Computed properties of Na2CoRuO4 (C2/m)

The starting structure is that of NaRuO2 (R-3m), with half of the Ru replaced by Co in one ordered arrangement.

Method
The geometry is from PBE (420 eV cutoff) under symmetry constraints. Values from the machine-learned potential PET-OMat-S follow a separate relaxation.

Computing times, on virtual CPUs of a shared Intel Xeon (Granite Rapids) server
Method | k-points | One run
PBE | 12×12×7 | 37 s on 16 CPUs
r2SCAN | 12×12×7 | 4 min on 4 CPUs
PET-OMat-S | n/a | under 1 s on 1 CPU
One run is the wall time to compute the 8-atom cell from scratch, at fixed geometry with those k-points, plus any analysis of its bands, orbitals and charges, which differs between methods.

The density of states is a broadened average over interpolated bands, and can be 20% or more from the value at the Fermi level itself. PBE often misses the gap of magnetic compounds like this one. Bulk Na2CoRuO4 was computed with parallel spins. At its relaxed geometry under PBE, the lower of two antiparallel starts ends about 35 meV per magnetic atom higher, and no other order was tried.

Structure
{"space_group": "C2/m (No. 12)", "abc_angstrom": [10.951, 3.028, 5.298], "angles": [90, 99.34, 90], "sites": [["O", "4i", 0.1015, 0, 0.8589], ["O", "4i", 0.6049, 0, 0.3792], ["Na", "4i", 0.2472, 0, 0.2438], ["Co", "2b", 0, 0.5, 0], ["Ru", "2c", 0, 0, 0.5]]}

Properties
Property | Method and value
Formation energy (eV/atom) | PBE gives −1.147
Spin moment per atom (μB) | PBE gives 0.60
Volume per atom (Å³) | PBE gives 10.83, PET-OMat-S gives 11.08
Bulk modulus (GPa) | PET-OMat-S gives 94
Density of states at E_F (states/eV per atom) | PBE gives 0.57

It has no band gap in PBE, and the states at the Fermi level are mainly Co d and Ru d.

Stability
At 0 K, PET-OMat-S finds no imaginary vibration in a supercell of 64 atoms.